Computed properties of NaCuBr2 (P4/mmm)

This crystal was derived from LiCuCl2 (P4/mmm; itself made from LiCl by substitution) by replacing Cl by F, then replacing Li by Na, then replacing F by Br.

PBE: plane-wave DFT (GPAW), gave the structure
PET-MAD-S 1.6: machine-learned potential, relaxed for itself
r2SCAN: meta-GGA DFT (Quantum ESPRESSO), at the PBE geometry
WC: plane-wave DFT with the Wu-Cohen GGA (Quantum ESPRESSO), relaxed for itself

Computing times, on virtual CPUs of a shared server
Method | k-points | One run
PBE (GPAW) | 7×7×5 | not given
WC (Quantum ESPRESSO) | 7×7×5 | 69 s on 1 CPU
r2SCAN (Quantum ESPRESSO) | 7×7×5 | 4.6 min on 2 CPUs
PET-MAD-S 1.6 | n/a | under 1 s on 1 CPU
One run is the wall time to compute the 4-atom cell from scratch, at fixed geometry with those k-points, plus any analysis of its bands, orbitals and charges, which differs between methods.

A machine-learned potential finds that this structure, once disturbed, distorts and gains at least 87 meV per atom. The formation energy's elemental references include the Br2 molecule.

The crystal is tetragonal, P4/mmm (No. 123), with a = 4.027 Å, c = 5.674 Å. Its sites are Na 1a (0, 0, 0); Br 1b (0, 0, 1/2), 1c (1/2, 1/2, 0); Cu 1d (1/2, 1/2, 1/2). Na has 6 Br at 2.84 to 2.85 Å; Cu has 6 Br at 2.84 to 2.85 Å.

At 0 K, PBE finds it unstable, with imaginary vibration at the zone centre (down to 75i cm⁻¹).

Band gap (eV): PBE gives 0.03, r2SCAN gives 0.73, WC gives 0.00
Formation energy (eV/atom): PBE gives −0.850, PET-MAD-S 1.6 gives −1.030
Volume per atom (Å³): PBE gives 23.00, PET-MAD-S 1.6 gives 22.10, WC gives 21.32
Bulk modulus (GPa): PBE gives 32, PET-MAD-S 1.6 gives 36
Shear modulus (GPa): PBE gives 12, PET-MAD-S 1.6 gives 14
Highest TO phonon at Γ (cm⁻¹): PBE gives 202, PET-MAD-S 1.6 gives 220